Relaxed structures from a DFT study of Si on Al's site in Al2O3 (R-3c)

They can include metastable forms, forms that only their symmetry keeps from distorting, and reference structures, such as a clean host or a free molecule. Many lattices were held, and may come from another functional.

A supercell with the defect (31 Al, 48 O and 1 Si atoms, charge -1), relaxed in r2SCAN:
80
Lattice="-4.7539 -8.2341 0 -9.5079 0 0 -4.7539 -2.7447 -8.6536" pbc="T T T"
Al -14.299 -8.267 -8.41
Al -9.539 -8.138 -8.446
Al -11.862 -4.142 -8.416
Al -7.118 -4.117 -8.423
O -13.4 -9.607 -7.572
O -8.595 -9.398 -7.564
O -15.922 -8.349 -7.563
O -11.181 -8.309 -7.592
O -8.75 -6.711 -7.582
O -10.905 -5.508 -7.582
O -6.207 -5.473 -7.56
O -13.329 -4.62 -7.625
O -8.772 -4.206 -7.578
O -11.197 -2.625 -7.553
O -6.565 -2.538 -7.605
O -13.562 -6.899 -7.55
Si -4.826 -2.564 -6.99
Al -11.92 -6.832 -6.751
Al -7.108 -6.855 -6.721
Al -9.526 -2.748 -6.725
Al -11.947 -9.575 -6.252
Al -9.5 -5.499 -6.254
Al -14.248 -5.422 -6.251
Al -16.641 -9.614 -6.201
O -10.265 -9.692 -5.456
O -14.974 -9.713 -5.395
O -12.618 -8.121 -5.386
O -7.856 -8.113 -5.391
O -15.184 -6.861 -5.399
O -10.423 -6.868 -5.412
O -12.594 -5.617 -5.382
O -7.867 -5.605 -5.399
O -10.226 -4.011 -5.41
O -8.058 -2.741 -5.403
O -5.5 -4.132 -5.246
O -12.679 -2.684 -5.238
Al -14.266 -8.221 -4.56
Al -9.511 -8.238 -4.57
Al -7.139 -4.124 -4.556
Al -11.862 -4.123 -4.548
Al -4.734 -2.786 -4.184
Al -11.884 -6.863 -4.094
Al -7.132 -6.863 -4.083
Al -9.499 -2.737 -4.08
O -8.588 -4.128 -3.262
O -6.387 -2.853 -3.267
O -4.053 -1.261 -3.25
O -10.977 -8.237 -3.242
O -6.211 -8.24 -3.236
O -13.533 -6.976 -3.233
O -8.79 -6.974 -3.246
O -11.143 -5.385 -3.245
O -6.424 -5.412 -3.189
O -3.808 -4.12 -3.224
O -11.104 -2.864 -3.186
O -8.78 -1.252 -3.238
Al -9.507 -5.49 -2.404
Al -4.742 -5.488 -2.419
Al -7.128 -1.397 -2.414
Al -2.391 -1.377 -2.415
Al -7.118 -4.13 -1.951
Al -14.264 -8.24 -1.902
Al -9.519 -8.238 -1.94
Al -11.879 -4.11 -1.925
O -7.838 -2.666 -1.166
O -12.623 -8.347 -1.052
O -7.869 -8.343 -1.11
O -10.255 -6.763 -1.083
O -5.486 -6.742 -1.067
O -12.804 -5.477 -1.098
O -8.07 -5.493 -1.105
O -10.241 -4.247 -1.077
O -5.471 -4.206 -1.092
O -3.1 -2.622 -1.084
O -5.675 -1.364 -1.076
O -10.417 -1.369 -1.045
Al -7.172 -6.836 -0.268
Al -11.904 -6.844 -0.228
Al -9.455 -2.8 -0.234
Al -4.736 -2.717 -0.238

A supercell with the defect (63 Al, 96 O and 1 Si atoms, charge -1), relaxed in r2SCAN:
160
Lattice="9.5079 -5.4894 -4.3268 0 10.9788 -4.3268 9.5079 5.4894 4.3268" pbc="T T T"
Si 9.444 5.673 -6.989
Al 9.524 2.824 -6.245
Al 7.074 6.891 -6.248
Al 11.891 6.851 -6.201
O 8.582 1.386 -5.411
O 6.389 2.633 -5.392
O 11.178 2.617 -5.385
O 6.199 5.491 -5.406
O 8.749 6.783 -5.45
O 13.561 6.757 -5.401
O 6.389 8.365 -5.407
O 11.161 8.361 -5.4
O 3.835 9.605 -5.402
O 8.758 4.12 -5.245
O 11.084 5.549 -5.246
Al 9.513 0.047 -4.58
Al 4.753 8.224 -4.561
Al 9.504 8.235 -4.568
Al 14.27 8.241 -4.562
Al 7.122 4.114 -4.538
Al 11.907 4.112 -4.547
Al 9.527 5.452 -4.17
Al 9.478 -2.644 -4.124
Al 7.127 1.384 -4.083
Al 11.891 1.375 -4.096
Al 4.75 5.488 -4.088
Al 14.271 5.496 -4.076
Al 2.403 9.579 -4.081
Al 7.128 9.611 -4.087
Al 11.883 9.601 -4.092
Al 16.648 9.6 -4.091
O 7.835 -2.813 -3.266
O 10.233 -1.21 -3.254
O 5.504 6.962 -3.251
O 3.356 8.202 -3.253
O 0.929 9.103 -3.296
O 10.232 9.492 -3.252
O 12.615 11.083 -3.255
O 17.188 11.183 -3.273
O 10.444 -3.893 -3.238
O 5.474 -1.248 -3.243
O 8.047 0.015 -3.246
O 12.809 -0.001 -3.246
O 5.473 1.263 -3.239
O 10.236 1.281 -3.244
O 7.827 2.832 -3.183
O 12.626 2.85 -3.239
O 5.667 4.119 -3.238
O 10.451 4.116 -3.213
O 15.183 4.111 -3.249
O 3.105 5.369 -3.25
O 7.865 5.381 -3.237
O 12.661 5.369 -3.191
O 10.214 6.974 -3.245
O 15.005 6.979 -3.238
O 8.045 8.237 -3.25
O 12.805 8.227 -3.246
O 17.565 8.248 -3.236
O 5.487 9.502 -3.243
O 14.99 9.495 -3.25
O 3.08 11.101 -3.227
O 7.858 11.088 -3.248
O 5.677 12.347 -3.242
Al 11.881 -1.373 -2.41
Al 7.125 -1.347 -2.406
Al 4.751 2.746 -2.398
Al 14.261 2.743 -2.407
Al 9.506 2.759 -2.405
Al 2.345 6.868 -2.425
Al 7.143 6.85 -2.409
Al 11.875 6.85 -2.414
Al 16.664 6.876 -2.397
Al 4.749 10.977 -2.395
Al 9.51 10.972 -2.41
Al 14.26 10.977 -2.408
Al 4.742 0.003 -1.921
Al 9.509 0.014 -1.93
Al 14.256 -0.002 -1.933
Al 2.378 4.125 -1.936
Al 7.136 4.115 -1.915
Al 11.884 4.119 -1.917
Al 16.633 4.133 -1.937
Al 4.757 8.22 -1.926
Al 9.509 8.218 -1.933
Al 14.263 8.226 -1.92
Al 7.134 12.349 -1.922
Al 11.89 12.327 -1.947
O 11.177 13.798 -1.163
O 8.584 -1.362 -1.086
O 13.344 -1.371 -1.08
O 6.397 -0.102 -1.083
O 11.159 -0.108 -1.09
O 15.9 -0.106 -1.102
O 4.019 1.484 -1.075
O 8.781 1.483 -1.073
O 13.532 1.484 -1.094
O 18.277 1.498 -1.074
O 6.203 2.746 -1.067
O 10.964 2.745 -1.075
O 1.454 2.762 -1.103
O 15.706 2.763 -1.095
O 4.025 4.004 -1.085
O 8.779 4.006 -1.066
O 13.532 4.008 -1.071
O 18.286 4.037 -1.098
O 1.659 5.593 -1.073
O 6.407 5.595 -1.075
O 11.156 5.6 -1.07
O 15.908 5.604 -1.08
O 3.844 6.851 -1.084
O 8.588 6.859 -1.072
O 13.34 6.863 -1.072
O 6.406 8.115 -1.084
O 11.156 8.113 -1.088
O 4.043 9.712 -1.078
O 8.772 9.698 -1.087
O 13.532 9.711 -1.088
O 10.967 10.948 -1.112
O 6.216 10.977 -1.081
O 8.78 12.219 -1.093
O 13.532 12.23 -1.085
O 6.408 13.836 -1.082
O 8.596 15.091 -1.053
O 1.641 -0.109 -1.05
Al 11.885 1.371 -0.252
Al 16.594 1.402 -0.262
Al 2.372 1.399 -0.227
Al 7.132 1.375 -0.238
Al 4.754 5.487 -0.245
Al 9.509 5.485 -0.229
Al 14.262 5.497 -0.237
Al 7.121 9.598 -0.246
Al 11.887 9.596 -0.249
Al 9.564 13.657 -0.231
Al 4.761 2.745 0.245
Al 9.511 2.74 0.242
Al 14.237 2.768 0.235
Al 7.132 6.856 0.238
Al 11.885 6.856 0.239
Al 9.496 10.92 0.231
O 10.426 1.354 1.062
O 15.121 1.418 1.088
O 3.131 2.645 1.091
O 7.861 2.634 1.088
O 12.606 2.631 1.059
O 5.486 4.228 1.079
O 10.23 4.227 1.088
O 8.053 5.49 1.093
O 12.795 5.484 1.093
O 10.238 6.739 1.09
O 5.485 6.752 1.078
O 7.858 8.339 1.083
O 12.619 8.338 1.077
O 10.432 9.564 1.06
O 7.841 10.856 1.073
O 10.217 12.296 1.09
Al 7.132 4.119 1.929
Al 11.876 4.097 1.926
Al 9.512 8.221 1.912
Al 9.508 5.483 2.429

A supercell with the defect (31 Al, 48 O and 1 Si atoms, charge -1), relaxed in HSE06:
80
Lattice="-4.7509 -8.2288 0 -9.5018 0 0 -4.7509 -2.7429 -8.6486" pbc="T T T"
Al -14.29 -8.263 -8.404
Al -9.534 -8.133 -8.439
Al -11.855 -4.139 -8.41
Al -7.112 -4.114 -8.417
O -13.391 -9.601 -7.567
O -8.593 -9.394 -7.559
O -15.913 -8.344 -7.558
O -11.175 -8.303 -7.588
O -8.745 -6.706 -7.577
O -10.897 -5.505 -7.578
O -6.203 -5.469 -7.555
O -13.321 -4.618 -7.622
O -8.766 -4.204 -7.574
O -6.559 -2.534 -7.602
O -13.555 -6.895 -7.546
O -11.19 -2.623 -7.548
Si -4.821 -2.563 -6.978
Al -7.103 -6.85 -6.718
Al -11.914 -6.827 -6.749
Al -9.519 -2.747 -6.723
Al -16.63 -9.608 -6.195
Al -11.94 -9.568 -6.25
Al -9.494 -5.496 -6.249
Al -14.24 -5.417 -6.248
O -10.254 -9.689 -5.46
O -14.965 -9.707 -5.391
O -12.61 -8.116 -5.383
O -7.851 -8.108 -5.388
O -15.175 -6.856 -5.396
O -10.416 -6.865 -5.409
O -12.585 -5.614 -5.38
O -7.862 -5.602 -5.396
O -10.219 -4.009 -5.408
O -8.052 -2.739 -5.4
O -5.497 -4.126 -5.244
O -12.674 -2.684 -5.238
Al -14.256 -8.215 -4.558
Al -9.505 -8.235 -4.57
Al -7.133 -4.121 -4.555
Al -11.854 -4.12 -4.547
Al -4.73 -2.786 -4.178
Al -11.875 -6.859 -4.092
Al -7.128 -6.859 -4.08
Al -9.492 -2.735 -4.077
O -8.582 -4.126 -3.261
O -6.383 -2.851 -3.265
O -10.97 -8.233 -3.242
O -6.207 -8.235 -3.234
O -13.523 -6.973 -3.232
O -8.785 -6.97 -3.245
O -11.135 -5.382 -3.244
O -6.419 -5.408 -3.186
O -3.804 -4.119 -3.222
O -11.098 -2.862 -3.185
O -8.774 -1.251 -3.235
O -4.051 -1.26 -3.249
Al -9.501 -5.487 -2.403
Al -4.738 -5.486 -2.418
Al -7.123 -1.397 -2.414
Al -2.389 -1.377 -2.415
Al -14.255 -8.235 -1.899
Al -9.513 -8.233 -1.939
Al -11.872 -4.108 -1.923
Al -7.113 -4.128 -1.949
O -7.832 -2.666 -1.167
O -12.616 -8.342 -1.051
O -7.864 -8.338 -1.11
O -10.249 -6.759 -1.082
O -5.482 -6.738 -1.067
O -12.795 -5.474 -1.097
O -8.065 -5.491 -1.105
O -10.234 -4.244 -1.076
O -5.467 -4.204 -1.091
O -3.098 -2.621 -1.084
O -5.672 -1.363 -1.075
O -10.411 -1.368 -1.044
Al -7.167 -6.832 -0.27
Al -11.898 -6.84 -0.228
Al -9.448 -2.799 -0.235
Al -4.733 -2.715 -0.239

A supercell with the defect (31 Al, 48 O and 1 Si atoms, charge -1), relaxed in PBEsol:
80
Lattice="-4.7727 -8.2666 0 -9.5455 0 0 -4.7727 -2.7555 -8.6721" pbc="T T T"
Al -14.323 -8.27 -8.424
Al -9.554 -8.22 -8.446
Al -11.898 -4.151 -8.442
Al -7.185 -4.154 -8.443
O -13.446 -9.619 -7.577
O -8.505 -9.427 -7.608
O -15.932 -8.351 -7.577
O -11.202 -8.38 -7.588
O -13.589 -6.846 -7.575
O -8.802 -6.746 -7.597
O -10.984 -5.536 -7.597
O -6.23 -5.505 -7.585
O -13.455 -4.492 -7.619
O -8.84 -4.246 -7.596
O -11.213 -2.639 -7.584
O -6.674 -2.626 -7.617
Si -4.778 -2.729 -7.011
Al -11.94 -6.893 -6.749
Al -7.148 -6.888 -6.746
Al -9.551 -2.749 -6.747
Al -9.545 -5.512 -6.265
Al -16.705 -9.637 -6.241
Al -11.946 -9.646 -6.248
Al -14.309 -5.505 -6.249
O -15.042 -9.755 -5.406
O -12.667 -8.153 -5.405
O -7.884 -8.138 -5.403
O -15.244 -6.893 -5.407
O -10.469 -6.886 -5.419
O -12.649 -5.639 -5.402
O -7.894 -5.627 -5.418
O -10.273 -4.025 -5.42
O -8.101 -2.759 -5.404
O -10.347 -9.704 -5.349
O -5.515 -4.123 -5.321
O -12.762 -2.712 -5.319
Al -14.319 -8.265 -4.573
Al -9.55 -8.262 -4.574
Al -11.922 -4.133 -4.571
Al -7.163 -4.141 -4.572
Al -4.771 -2.761 -4.197
Al -11.934 -6.887 -4.092
Al -7.16 -6.891 -4.091
Al -9.542 -2.754 -4.09
O -8.823 -6.996 -3.256
O -11.192 -5.395 -3.256
O -8.622 -4.144 -3.259
O -3.835 -4.123 -3.253
O -6.421 -2.879 -3.258
O -4.06 -1.262 -3.256
O -6.231 -8.268 -3.243
O -11.023 -8.246 -3.218
O -13.59 -7.003 -3.242
O -6.445 -5.425 -3.212
O -11.167 -2.868 -3.211
O -8.817 -1.259 -3.243
Al -9.545 -5.512 -2.41
Al -4.76 -5.501 -2.425
Al -7.157 -1.396 -2.424
Al -2.402 -1.374 -2.425
Al -14.319 -8.268 -1.903
Al -9.559 -8.269 -1.94
Al -11.927 -4.122 -1.938
Al -7.15 -4.145 -1.941
O -12.667 -8.38 -1.056
O -7.91 -8.383 -1.125
O -10.279 -6.775 -1.088
O -5.503 -6.779 -1.058
O -12.85 -5.493 -1.123
O -8.091 -5.514 -1.091
O -10.273 -4.252 -1.087
O -5.497 -4.243 -1.088
O -7.876 -2.664 -1.133
O -3.12 -2.64 -1.087
O -10.469 -1.376 -1.056
O -5.7 -1.382 -1.085
Al -11.925 -6.855 -0.241
Al -7.198 -6.894 -0.247
Al -9.516 -2.786 -0.242
Al -4.771 -2.752 -0.243
